Relaxed structures: Pt2HgSe3

In Pt2HgSe3, every Se atom was replaced by S or Te. Each began in the structure of Pt2HgSe3, and the atoms and the lattice relaxed within its symmetry.

Pt2HgS3 (P-3m1), relaxed in PBEsol (Quantum ESPRESSO):
{"group": "P-3m1", "cell": {"a": 7.071, "c": 5.185}, "sites": [["Hg", "2d", "1/3", "2/3", 0.6258], ["Pt", "1a", 0, 0, 0], ["Pt", "3e", 0, 0.5, 0], ["S", "6i", 0.1727, 0.3454, 0.2297]]}

Pt2HgS3 (P-3m1), held on the lattice of Pt2HgSe3, relaxed in r2SCAN (VASP):
{"group": "P-3m1", "cell": {"a": 7.434, "c": 5.418}, "sites": [["Hg", "2d", "1/3", "2/3", 0.6288], ["Pt", "1a", 0, 0, 0], ["Pt", "3e", 0, 0.5, 0], ["S", "6i", 0.1745, 0.3491, 0.2035]]}

Pt2HgS3 (P-3m1), held on the lattice of Pt2HgSe3, relaxed in PBEsol (Quantum ESPRESSO):
{"group": "P-3m1", "cell": {"a": 7.374, "c": 5.263}, "sites": [["Hg", "2d", "1/3", "2/3", 0.6265], ["Pt", "1a", 0, 0, 0], ["Pt", "3e", 0, 0.5, 0], ["S", "6i", 0.1746, 0.3492, 0.2084]]}
